Computed properties of SrHfP2O8 (C2/m)

The starting structure is a calculated one, made by putting other elements into a structure from the Materials Project or the Crystallography Open Database and relaxing it with the learned potential PET-OMat.

How was it computed?
Structure relaxed by r2SCAN in our DFT code. Also run on that structure: the hybrid HSE06 (our DFT code). Relaxed separately: PBEsol (our DFT code).

Computing times, on virtual CPUs of a shared AMD EPYC server
Method | k-points | One run
r2SCAN (our DFT code) | 6×6×4 | 54 s on 1 CPU
PBEsol (our DFT code) | 6×6×4 | 39 s on 1 CPU
rSCAN (GPAW) | 6×6×4 | not given
HSE06 (our DFT code) | 3×3×2 | 34 s on 1 CPU
HISS (our DFT code) | 3×3×2 | 46 s on 1 CPU
HSE06+BSE (VASP) | 5×5×3 | not given
One run is the wall time to compute the 12-atom cell from scratch, at fixed geometry with those k-points, plus any analysis of its bands, orbitals and charges, which differs between methods. The time of a method with +BSE in its name includes its semilocal bands and screening, but not the run whose gap it borrows.

The formation energy's elemental references include orthorhombic P.

Where are the atoms?
The crystal is monoclinic, C2/m (No. 12), with a = 8.317 Å, b = 5.319 Å, c = 7.528 Å, β = 92.4°. Its sites are O 4i (0.236, 0, 0.575), 4i (0.702, 0, 0.089), 8j (0.031, 0.263, 0.298); P 4i (0.637, 0, 0.272); Sr 2a (0, 0, 0); Hf 2c (0, 0, 1/2). Sr has 6 O at 2.60 to 2.64 Å; Hf has 6 O at 2.02 to 2.09 Å; P has 4 O at 1.50 to 1.56 Å.

What is known of its stability?
At 0 K, r2SCAN finds it unstable, with imaginary vibration at the zone centre (down to 32i cm⁻¹).

What does the calculation predict?
Property | Method and value
Band gap (eV) | r2SCAN gives 5.40, HSE06 gives 6.63, PBEsol gives 4.71
Formation energy (eV/atom) | r2SCAN gives −3.080, PBEsol gives −2.908
Volume per atom (Å³) | r2SCAN gives 13.86, PBEsol gives 13.84
Bulk modulus (GPa) | PBEsol gives 65
Harmonic-mean electron mass (m_e) | r2SCAN gives 1.634, PBEsol gives 1.494
Mean electronic permittivity | r2SCAN gives 2.83, PBEsol gives 3.03

In r2SCAN the gap is direct; the valence edge is mainly O p; the conduction edge is mainly Hf d. Excitons were added by the Bethe-Salpeter equation (HSE06+BSE, in VASP), on PBEsol bands moved rigidly to the gap of HSE06. In tests, such excitons' binding energies lay up to 35% above those of published calculations. The ions are held still. In a polar crystal their screening weakens the real binding, at times severalfold if it is well under 1 eV. The equation's k-mesh and limited bands can put its refractive index 5% off, or 10% near the absorption edge. HSE06's gap is often 1 to 3 eV too narrow in a wide-gap crystal, and about 1 eV in a thin film, which puts the excitons too low by as much, and an index up to 15% too high. In HSE06+BSE, the lowest direct exciton's binding energy is 1.20 eV, the lowest bright exciton's energy is 5.59 eV and the mean refractive index at 589 nm is 1.78. The binding energy counts from the smallest direct gap, and that exciton is dark or weak.